Relaxed structures: LaZr2Ga2

Films of LaZr2Ga2 with (100) faces were cut to different thicknesses. Each has the bulk's composition, and bare surfaces. Indices refer to the conventional cell of the ordered crystal (I4/mmm). The in-plane lattice was held at the bulk's, and all atoms relaxed.

LaZr2Ga2 (I4/mmm), relaxed in PBEsol:
{"group": "I4/mmm", "cell": {"a": 4.268, "c": 12.532}, "sites": [["Ga", "4e", 0, 0, 0.3995], ["La", "2a", 0, 0, 0], ["Zr", "4d", 0, 0.5, 0.25]]}

The (100) surface of LaZr2Ga2 (I4/mmm), 4.3 Å film, relaxed in r2SCAN:
10
Lattice="12.5328 0 0 0 4.3551 0 0 0 15.1342" pbc="T T F"
Zr 3.068 0 6.536
Zr 9.465 0 6.536
La 6.266 2.178 6.467
Ga 1.241 2.178 6.788
Ga 11.292 2.178 6.788
Ga 5.026 0 8.346
Ga 7.507 0 8.346
Zr 3.199 2.178 8.599
Zr 9.334 2.178 8.599
La 0 0 8.667

The (100) surface of LaZr2Ga2 (I4/mmm), 4.3 Å film, relaxed in PBEsol:
10
Lattice="12.5314 0 0 0 4.2683 0 0 0 15.1342" pbc="T T F"
Zr 3.16 0 6.555
Zr 9.371 0 6.555
La 6.266 2.134 6.577
Ga 1.254 2.134 6.666
Ga 11.278 2.134 6.666
Ga 5.012 0 8.468
Ga 7.519 0 8.468
La 0 0 8.557
Zr 3.105 2.134 8.579
Zr 9.426 2.134 8.579

The (100) surface of LaZr2Ga2 (I4/mmm), 6.4 Å film, relaxed in r2SCAN:
15
Lattice="12.5328 0 0 0 4.3551 0 0 0 17.2683" pbc="T T F"
Zr 3.025 0 6.549
Zr 9.507 0 6.549
Ga 1.281 2.178 6.505
Ga 11.252 2.178 6.505
La 6.266 2.178 6.643
La 0 0 8.634
Ga 5.004 0 8.634
Ga 7.529 0 8.634
Zr 3.135 2.178 8.634
Zr 9.398 2.178 8.634
La 6.266 2.178 10.625
Zr 3.025 0 10.719
Zr 9.507 0 10.719
Ga 1.281 2.178 10.763
Ga 11.252 2.178 10.763

The (100) surface of LaZr2Ga2 (I4/mmm), 6.4 Å film, relaxed in PBEsol:
15
Lattice="12.5314 0 0 0 4.2683 0 0 0 17.2683" pbc="T T F"
Zr 3.068 0 6.59
Zr 9.463 0 6.59
Ga 1.278 2.134 6.551
La 6.266 2.134 6.647
Ga 11.254 2.134 6.551
La 0 0 8.634
Ga 5.024 0 8.634
Ga 7.507 0 8.634
Zr 3.163 2.134 8.634
Zr 9.369 2.134 8.634
La 6.266 2.134 10.621
Zr 3.068 0 10.679
Zr 9.463 0 10.679
Ga 1.278 2.134 10.718
Ga 11.254 2.134 10.718

The (100) surface of LaZr2Ga2 (I4/mmm), 8.5 Å film, relaxed in r2SCAN:
20
Lattice="12.5328 0 0 0 4.3551 0 0 0 19.4025" pbc="T T F"
Zr 3.051 0 6.5
Zr 9.482 0 6.5
Ga 1.254 2.178 6.58
La 6.266 2.178 6.557
Ga 11.279 2.178 6.58
Ga 4.992 0 8.512
Ga 7.54 0 8.512
Zr 3.105 2.178 8.621
Zr 9.428 2.178 8.621
La 0 0 8.673
La 6.266 2.178 10.729
Zr 3.161 0 10.781
Zr 9.372 0 10.781
Ga 1.274 2.178 10.89
Ga 11.259 2.178 10.89
La 0 0 12.845
Ga 5.012 0 12.823
Ga 7.52 0 12.823
Zr 3.216 2.178 12.903
Zr 9.317 2.178 12.903

The (100) surface of LaZr2Ga2 (I4/mmm), 8.5 Å film, relaxed in PBEsol:
20
Lattice="12.5314 0 0 0 4.2683 0 0 0 19.4025" pbc="T T F"
Zr 3.141 0 6.55
Zr 9.39 0 6.55
Ga 1.269 2.134 6.605
La 6.266 2.134 6.61
Ga 11.262 2.134 6.605
La 0 0 8.649
Ga 5.012 0 8.59
Ga 7.519 0 8.59
Zr 3.11 2.134 8.63
Zr 9.421 2.134 8.63
Zr 3.156 0 10.772
Zr 9.376 0 10.772
Ga 1.253 2.134 10.813
La 6.266 2.134 10.753
Ga 11.278 2.134 10.813
La 0 0 12.793
Ga 4.996 0 12.797
Ga 7.535 0 12.797
Zr 3.124 2.134 12.853
Zr 9.407 2.134 12.853
